Relaxed structures: NbOS

A second layer was laid on a sheet of NbOS, in different stackings. The atoms and the in-plane lattice relaxed, and the threefold axis kept the layers from sliding.

A sheet of NbOS, relaxed in PBE+D3(BJ) (GPAW):
3
Lattice="3.1317 0 0 -1.5659 2.7122 0 0 0 15.7504" pbc="T T F"
O 0 1.808 6.48
Nb 0 0 7.533
S 0 1.808 9.205

A sheet of NbOS, two layers, parallel, O over a hollow, relaxed in PBE+D3(BJ) (GPAW):
6
Lattice="3.1309 0 0 -1.5655 2.7114 0 0 0 21.4139" pbc="T T F"
O 0 0 6.606
Nb 1.565 0.904 7.661
S 0 0 9.328
O 0 1.808 12.087
Nb 0 0 13.136
S 0 1.808 14.807

A sheet of NbOS, two layers, turned 180°, O over Nb, relaxed in PBE+D3(BJ) (GPAW):
6
Lattice="3.1315 0 0 -1.5658 2.712 0 0 0 21.4139" pbc="T T F"
O 0 0 6.614
Nb 1.566 0.904 7.671
S 0 0 9.335
O 1.566 0.904 12.081
Nb 0 0 13.126
S 1.566 0.904 14.798

A sheet of NbOS, two layers, turned 180°, O over S, relaxed in PBE+D3(BJ) (GPAW):
6
Lattice="3.1288 0 0 -1.5644 2.7096 0 0 0 22.1139" pbc="T T F"
O 0 0 6.738
Nb 1.564 0.903 7.793
S 0 0 9.463
O 0 0 12.651
Nb 0 1.806 13.704
S 0 0 15.375

A sheet of NbOS, two layers, turned 180°, O over a hollow, relaxed in PBE+D3(BJ) (GPAW):
6
Lattice="3.1299 0 0 -1.5649 2.7106 0 0 0 21.4139" pbc="T T F"
O 0 0 6.604
Nb 1.565 0.904 7.661
S 0 0 9.328
O 0 1.807 12.086
Nb 1.565 0.904 13.137
S 0 1.807 14.808
